Hf2TaTiV4Ge4 (Amm2)

This crystal was modelled from HfTiV2Ge2 (I4mm) by rearranging the Ti and Hf atoms into a pattern of space group Cmcm, then replacing 50% of the Ti by Ta in an ordered pattern.

How was it computed?
VASP relaxed the cell in r2SCAN, with PBE PAW potentials (Ti_sv, V_sv, Ge_d, Hf_pv, Ta_pv), a 500 eV cutoff, Gaussian smearing of 0.1 eV. A copy was also relaxed with PBEsol (GPAW) and the machine-learned potential MACE-MPA-0.

Computing times, on virtual CPUs of a shared AMD EPYC server
Method | k-points | One run
r2SCAN (VASP) | 6×6×6 | not given
r2SCAN (GPAW) | 6×6×6 | 8.5 min on 8 CPUs
PBEsol (GPAW) | 6×6×6 | 2.9 min on 8 CPUs
MACE-MPA-0 | n/a | under 1 s on 1 CPU
One run is the wall time to compute the 12-atom cell from scratch, at fixed geometry with those k-points, plus any analysis of its bands, orbitals and charges, which differs between methods.

The density of states is a broadened average over interpolated bands, and can be 20% or more from the value at the Fermi level itself. A review of the runs doubts the density of states, as the average over energy may be far from the value at the Fermi level itself, and can even change the other way.

Where are the atoms?
The crystal is orthorhombic (Amm2). Its primitive cell in POSCAR format:
Hf2TaTiV4Ge4
1.0
-3.6504 3.6504 0
-3.6496 -3.6496 0
1.8248 1.8248 7.0871
Ta Hf V Ge Ti
1 2 4 4 1
Direct
0 0.354 0.7079
0.5 0.8546 0.7092
0 0.9987 0.9975
0.7491 0.4273 0.3543
0.2509 0.927 0.3543
0.7491 0.927 0.3543
0.2509 0.4273 0.3543
0.5 0.0478 0.0956
0 0.546 0.092
0.5 0.309 0.6179
0 0.806 0.612
0.5 0.501 0.002

What does the calculation predict?
Formation energy (eV/atom): r2SCAN gives −0.616, PBEsol gives −0.596, MACE-MPA-0 gives −0.527
Volume per atom (Å³): r2SCAN gives 15.74, PBEsol gives 15.53, MACE-MPA-0 gives 15.98
Density of states within 0.4 eV of E_F (states/eV per atom): r2SCAN gives 0.42, PBEsol gives 0.49

It has no band gap in r2SCAN.

What is known of its stability?
At 0 K, MACE-MPA-0 finds it unstable, with imaginary vibration at the zone centre (down to 101i cm⁻¹). Its r2SCAN energy of mixing from HfTiV2Ge2 and HfTaV2Ge2 in the Cmcm structure is −10 meV/atom.